Relaxed structures: SnSi3C2Ge2

In SnSi3C2Ge2 at 1.5 GPa, every Sn atom was replaced by Zr or Pb. Each began in the structure of SnSi3C2Ge2, and the atoms and the lattice relaxed at 1.5 GPa within its symmetry.

SnSi3C2Ge2 (Cm), at 1.5 GPa, relaxed in LDA (SIESTA):
{"group": "Cm", "cell": {"a": 11.171, "b": 3.135, "c": 7.176, "beta": 98.12}, "sites": [["C", "2a", 0.2525, 0, 0.802], ["C", "2a", 0.4914, 0.5, 0.9691], ["Ge", "2a", 0.0289, 0.5, 0.495], ["Ge", "2a", 0.2459, 0.5, 0.1945], ["Si", "2a", 0.0337, 0.5, 0.1175], ["Si", "2a", 0.0816, 0, 0.7607], ["Si", "2a", 0.3227, 0.5, 0.9079], ["Sn", "2a", 0.2935, 0, 0.5032]]}

ZrSi3C2Ge2 (Cm), at 1.5 GPa, relaxed in r2SCAN (VASP):
{"group": "Cm", "cell": {"a": 10.174, "b": 3.051, "c": 7.729, "beta": 99.84}, "sites": [["C", "2a", 0.2239, 0, 0.796], ["C", "2a", 0.4747, 0.5, 0.9854], ["Ge", "2a", 0.092, 0.5, 0.4319], ["Ge", "2a", 0.268, 0.5, 0.2275], ["Si", "2a", 0.0307, 0.5, 0.1101], ["Si", "2a", 0.0356, 0, 0.7572], ["Si", "2a", 0.2895, 0.5, 0.905], ["Zr", "2a", 0.3356, 0, 0.5369]]}

ZrSi3C2Ge2 (Cm), at 1.5 GPa, relaxed in PBEsol (GPAW):
{"group": "Cm", "cell": {"a": 10.069, "b": 3.043, "c": 7.679, "beta": 99.05}, "sites": [["C", "2a", 0.2236, 0, 0.7896], ["C", "2a", 0.4746, 0.5, 0.9857], ["Ge", "2a", 0.0932, 0.5, 0.4396], ["Ge", "2a", 0.2716, 0.5, 0.2278], ["Si", "2a", 0.0291, 0.5, 0.1141], ["Si", "2a", 0.0336, 0, 0.7545], ["Si", "2a", 0.2881, 0.5, 0.9025], ["Zr", "2a", 0.3362, 0, 0.5361]]}

ZrSi3C2Ge2 (Cm), at 1.5 GPa, relaxed in LDA (SIESTA):
{"group": "Cm", "cell": {"a": 10.04, "b": 3.032, "c": 7.646, "beta": 99.23}, "sites": [["C", "2a", 0.2242, 0, 0.7894], ["C", "2a", 0.4751, 0.5, 0.9852], ["Ge", "2a", 0.0923, 0.5, 0.4391], ["Ge", "2a", 0.271, 0.5, 0.2275], ["Si", "2a", 0.0292, 0.5, 0.1138], ["Si", "2a", 0.0339, 0, 0.7551], ["Si", "2a", 0.2888, 0.5, 0.903], ["Zr", "2a", 0.3355, 0, 0.5369]]}

PbSi3C2Ge2 (Cm), at 1.5 GPa, relaxed in r2SCAN (VASP) (doubtful):
{"group": "Cm", "cell": {"a": 10.908, "b": 3.083, "c": 8.631, "beta": 99.66}, "sites": [["C", "2a", 0.2532, 0, 0.8149], ["C", "2a", 0.4947, 0.5, 0.9553], ["Ge", "2a", 0.0146, 0.5, 0.5493], ["Ge", "2a", 0.272, 0.5, 0.1853], ["Pb", "2a", 0.2512, 0, 0.5044], ["Si", "2a", 0.064, 0.5, 0.0556], ["Si", "2a", 0.0826, 0, 0.7769], ["Si", "2a", 0.3178, 0.5, 0.9083]]}

PbSi3C2Ge2 (Cm), at 1.5 GPa, relaxed in PBEsol (GPAW):
{"group": "Cm", "cell": {"a": 10.903, "b": 3.066, "c": 8.463, "beta": 100.83}, "sites": [["C", "2a", 0.2508, 0, 0.8119], ["C", "2a", 0.4955, 0.5, 0.9566], ["Ge", "2a", 0.009, 0.5, 0.5316], ["Ge", "2a", 0.2817, 0.5, 0.1945], ["Pb", "2a", 0.2484, 0, 0.5109], ["Si", "2a", 0.0687, 0.5, 0.0606], ["Si", "2a", 0.0782, 0, 0.7728], ["Si", "2a", 0.3176, 0.5, 0.911]]}

PbSi3C2Ge2 (Cm), at 1.5 GPa, relaxed in LDA (SIESTA):
{"group": "Cm", "cell": {"a": 10.88, "b": 3.066, "c": 8.308, "beta": 99.37}, "sites": [["C", "2a", 0.2512, 0, 0.8144], ["C", "2a", 0.4938, 0.5, 0.9571], ["Ge", "2a", 0.0184, 0.5, 0.5297], ["Ge", "2a", 0.273, 0.5, 0.1904], ["Pb", "2a", 0.2578, 0, 0.5062], ["Si", "2a", 0.0578, 0.5, 0.0699], ["Si", "2a", 0.0796, 0, 0.7731], ["Si", "2a", 0.3184, 0.5, 0.9094]]}
